Relaxed structures: HfMoCN

The amount of Cr in HfMoCN was varied, by putting it in place of one Mo atom (6-fold site) in cells of 36 and 24 atoms. In each cell the atoms and the lattice relaxed.

HfMoCN (P31m), relaxed in r2SCAN+rVV10:
{"group": "P31m", "cell": {"a": 5.278, "c": 5.892}, "sites": [["C", "3c", 0, 0.5825, 0.0177], ["Hf", "1a", 0, 0, 0.0023], ["Hf", "2b", "1/3", "2/3", 0.745], ["Mo", "1a", 0, 0, 0.505], ["Mo", "2b", "1/3", "2/3", 0.2425], ["N", "3c", 0, 0.6214, 0.4882]]}

HfMoCN (P31m), relaxed in HSEsol:
{"group": "P31m", "cell": {"a": 5.232, "c": 5.854}, "sites": [["C", "3c", 0, 0.5804, 0.0193], ["Hf", "1a", 0, 0, 0.0015], ["Hf", "2b", "1/3", "2/3", 0.7447], ["Mo", "1a", 0, 0, 0.505], ["Mo", "2b", "1/3", "2/3", 0.2432], ["N", "3c", 0, 0.6219, 0.4866]]}

Cr substituting for Mo (6-fold site) in HfMoCN (P31m), 11.1% Cr, relaxed in r2SCAN:
{"group": "R3", "cell": {"a": 9.136, "c": 17.644}, "sites": [["C", "9b", 0.0447, 0.186, 0.3417], ["C", "9b", 0.0559, 0.1953, 0.672], ["C", "9b", 0.0598, 0.1957, 0.0062], ["Cr", "3a", 0, 0, 0.4115], ["Hf", "3a", 0, 0, 0.2487], ["Hf", "3a", 0, 0, 0.579], ["Hf", "3a", 0, 0, 0.9154], ["Hf", "9b", 0.0012, 0.3336, 0.915], ["Hf", "9b", 0.0033, 0.663, 0.0008], ["Mo", "3a", 0, 0, 0.081], ["Mo", "3a", 0, 0, 0.747], ["Mo", "9b", 0.0008, 0.6687, 0.5022], ["Mo", "9b", 0.0016, 0.3348, 0.7475], ["N", "9b", 0.0804, 0.2068, 0.163], ["N", "9b", 0.0812, 0.2066, 0.4944], ["N", "9b", 0.082, 0.2072, 0.8296]]}

Cr substituting for Mo (6-fold site) in HfMoCN (P31m), 11.1% Cr, relaxed in PBEsol:
{"group": "R3", "cell": {"a": 9.061, "c": 17.568}, "sites": [["C", "9b", 0.0418, 0.1844, 0.0082], ["C", "9b", 0.0543, 0.1945, 0.3386], ["C", "9b", 0.0588, 0.1951, 0.6728], ["Cr", "3a", 0, 0, 0.0799], ["Hf", "3a", 0, 0, 0.246], ["Hf", "3a", 0, 0, 0.5822], ["Hf", "3a", 0, 0, 0.9154], ["Hf", "9b", 0.0011, 0.3335, 0.5819], ["Hf", "9b", 0.0037, 0.6622, 0.668], ["Mo", "3a", 0, 0, 0.4145], ["Mo", "3a", 0, 0, 0.7484], ["Mo", "9b", 0.0003, 0.3317, 0.7483], ["Mo", "9b", 0.0007, 0.6686, 0.1676], ["N", "9b", 0.0793, 0.2051, 0.1606], ["N", "9b", 0.0795, 0.2063, 0.8293], ["N", "9b", 0.0809, 0.2066, 0.4959]]}

Cr substituting for Mo (6-fold site) in HfMoCN (P31m), 11.1% Cr, relaxed in r2SCAN+rVV10:
{"group": "R3", "cell": {"a": 9.111, "c": 17.618}, "sites": [["C", "9b", 0.044, 0.1857, 0.3417], ["C", "9b", 0.0558, 0.1952, 0.6719], ["C", "9b", 0.0596, 0.1956, 0.0061], ["Cr", "3a", 0, 0, 0.4119], ["Hf", "3a", 0, 0, 0.2487], ["Hf", "3a", 0, 0, 0.5791], ["Hf", "3a", 0, 0, 0.9154], ["Hf", "9b", 0.0011, 0.3336, 0.915], ["Hf", "9b", 0.0035, 0.6629, 0.0009], ["Mo", "3a", 0, 0, 0.0811], ["Mo", "3a", 0, 0, 0.7472], ["Mo", "9b", 0.0009, 0.6688, 0.5021], ["Mo", "9b", 0.0017, 0.3349, 0.7477], ["N", "9b", 0.08, 0.2066, 0.163], ["N", "9b", 0.0805, 0.206, 0.4943], ["N", "9b", 0.0816, 0.207, 0.8296]]}

Cr substituting for Mo (6-fold site) in HfMoCN (P31m), 11.1% Cr, relaxed in HSEsol:
{"group": "R3", "cell": {"a": 9.03, "c": 17.511}, "sites": [["C", "9b", 0.0391, 0.1835, 0.0092], ["C", "9b", 0.0572, 0.1956, 0.3389], ["C", "9b", 0.0581, 0.1946, 0.6732], ["Cr", "3a", 0, 0, 0.0779], ["Hf", "3a", 0, 0, 0.2458], ["Hf", "3a", 0, 0, 0.5819], ["Hf", "3a", 0, 0, 0.9151], ["Hf", "9b", 0.0012, 0.3338, 0.5815], ["Hf", "9b", 0.0029, 0.6762, 0.0007], ["Mo", "3a", 0, 0, 0.4142], ["Mo", "3a", 0, 0, 0.7481], ["Mo", "9b", 0.0014, 0.67, 0.169], ["Mo", "9b", 0.0038, 0.3351, 0.4145], ["N", "9b", 0.0797, 0.2063, 0.8291], ["N", "9b", 0.0812, 0.2073, 0.1603], ["N", "9b", 0.0826, 0.2074, 0.4959]]}

Cr substituting for Mo (6-fold site) in HfMoCN (P31m), 11.1% Cr, relaxed in HSE06:
{"group": "R3", "cell": {"a": 9.091, "c": 17.611}, "sites": [["C", "9b", 0.0399, 0.1843, 0.3426], ["C", "9b", 0.0577, 0.1945, 0.0066], ["C", "9b", 0.0582, 0.1958, 0.6723], ["Cr", "3a", 0, 0, 0.4102], ["Hf", "3a", 0, 0, 0.2484], ["Hf", "3a", 0, 0, 0.5792], ["Hf", "3a", 0, 0, 0.9152], ["Hf", "9b", 0.0012, 0.3337, 0.9148], ["Hf", "9b", 0.0021, 0.6757, 0.3339], ["Mo", "3a", 0, 0, 0.0811], ["Mo", "3a", 0, 0, 0.7472], ["Mo", "9b", 0.0013, 0.6699, 0.5028], ["Mo", "9b", 0.0039, 0.3346, 0.7475], ["N", "9b", 0.08, 0.2066, 0.1624], ["N", "9b", 0.0828, 0.2087, 0.494], ["N", "9b", 0.0834, 0.2077, 0.8294]]}

Cr substituting for Mo (6-fold site) in HfMoCN (P31m), 16.7% Cr, relaxed in r2SCAN:
24
Lattice="2.6327 4.56 0 2.6327 -4.56 0 0 0 -11.7423" pbc="T T T"
Hf 2.633 -1.52 -10.261
Hf 2.633 1.52 -10.263
Mo 0 0 -8.863
N 1.996 0.002 -8.746
N 4.266 1.728 -8.746
N 1.636 2.83 -8.746
Mo 2.633 -1.52 -7.291
Mo 2.633 1.52 -7.295
C 1.533 -2.651 -5.961
C 4.162 -1.907 -5.961
C 2.203 -0.002 -5.961
Hf 0 0 -5.856
Hf 2.633 1.52 -4.361
Hf 2.633 -1.52 -4.327
Mo 0 0 -2.963
N 1.651 -2.83 -2.837
N 4.258 -1.715 -2.837
N 1.989 -0.015 -2.837
Cr 2.633 -1.52 -1.384
Mo 2.633 1.52 -1.429
C 1.542 -2.617 -0.154
C 4.128 -1.916 -0.154
C 2.228 -0.027 -0.154
Hf 0 0 -0.036

Cr substituting for Mo (6-fold site) in HfMoCN (P31m), 16.7% Cr, relaxed in PBEsol:
24
Lattice="2.6112 4.5227 0 2.6112 -4.5227 0 0 0 -11.6917" pbc="T T T"
Hf 2.611 -1.508 -10.219
Hf 2.611 1.508 -10.227
Mo 0 0 -8.799
N 1.989 0.002 -8.703
N 4.226 1.722 -8.703
N 1.618 2.799 -8.703
Mo 2.611 -1.508 -7.274
Mo 2.611 1.508 -7.277
C 1.512 -2.617 -5.934
C 4.121 -1.904 -5.934
C 2.2 -0.001 -5.934
Hf 0 0 -5.845
Hf 2.611 -1.508 -4.313
Hf 2.611 1.508 -4.342
Mo 0 0 -2.925
N 1.637 -2.793 -2.815
N 4.212 -1.709 -2.815
N 1.985 -0.021 -2.815
Cr 2.611 -1.508 -1.406
Mo 2.611 1.508 -1.437
C 1.524 -2.581 -0.152
C 4.084 -1.912 -0.152
C 2.225 -0.029 -0.152
Hf 0 0 -0.042

Cr substituting for Mo (6-fold site) in HfMoCN (P31m), 16.7% Cr, relaxed in r2SCAN+rVV10:
24
Lattice="2.6258 4.548 0 2.6258 -4.548 0 0 0 -11.7239" pbc="T T T"
Hf 2.626 -1.516 -10.245
Hf 2.626 1.516 -10.248
Mo 0 0 -8.846
N 1.995 0.002 -8.732
N 4.253 1.727 -8.732
N 1.63 2.82 -8.732
Mo 2.626 -1.516 -7.282
Mo 2.626 1.516 -7.286
C 1.527 -2.642 -5.951
C 4.15 -1.904 -5.951
C 2.2 -0.002 -5.951
Hf 0 0 -5.849
Hf 2.626 1.516 -4.353
Hf 2.626 -1.516 -4.321
Mo 0 0 -2.954
N 1.646 -2.818 -2.83
N 4.243 -1.714 -2.83
N 1.988 -0.017 -2.83
Cr 2.626 -1.516 -1.389
Mo 2.626 1.516 -1.429
C 1.537 -2.608 -0.154
C 4.116 -1.913 -0.154
C 2.225 -0.027 -0.154
Hf 0 0 -0.037

Cr substituting for Mo (6-fold site) in HfMoCN (P31m), 16.7% Cr, relaxed in HSEsol:
24
Lattice="2.6025 4.5077 0 2.6025 -4.5077 0 0 0 -11.6485" pbc="T T T"
Hf 2.603 -1.503 -10.176
Hf 2.603 1.503 -10.182
Mo 0 0 -8.794
N 1.974 0.002 -8.667
N 4.216 1.708 -8.667
N 1.617 2.797 -8.667
Mo 2.603 -1.503 -7.239
Mo 2.603 1.503 -7.243
C 1.508 -2.608 -5.919
C 4.107 -1.898 -5.919
C 2.193 -0.002 -5.919
Hf 0 0 -5.798
Hf 2.603 -1.503 -4.289
Hf 2.603 1.503 -4.322
Mo 0 0 -2.939
N 1.632 -2.797 -2.802
N 4.209 -1.696 -2.802
N 1.967 -0.015 -2.802
Cr 2.603 -1.503 -1.372
Mo 2.603 1.503 -1.426
C 1.523 -2.575 -0.167
C 4.071 -1.902 -0.167
C 2.214 -0.031 -0.167
Hf 0 0 -0.04

Cr substituting for Mo (6-fold site) in HfMoCN (P31m), 16.7% Cr, relaxed in HSE06:
24
Lattice="2.6205 4.5389 0 2.6205 -4.5389 0 0 0 -11.716" pbc="T T T"
Hf 2.621 -1.513 -10.235
Hf 2.621 1.513 -10.237
Mo 0 0 -8.854
N 1.982 0.002 -8.718
N 4.248 1.715 -8.718
N 1.631 2.822 -8.718
Mo 2.621 -1.513 -7.275
Mo 2.621 1.513 -7.279
C 1.521 -2.629 -5.955
C 4.137 -1.908 -5.955
C 2.204 -0.003 -5.955
Hf 0 0 -5.832
Hf 2.621 -1.513 -4.313
Hf 2.621 1.513 -4.348
Mo 0 0 -2.967
N 1.644 -2.827 -2.822
N 4.247 -1.702 -2.822
N 1.971 -0.01 -2.822
Cr 2.621 -1.513 -1.366
Mo 2.621 1.513 -1.427
C 1.532 -2.597 -0.168
C 4.104 -1.913 -0.168
C 2.225 -0.028 -0.168
Hf 0 0 -0.036
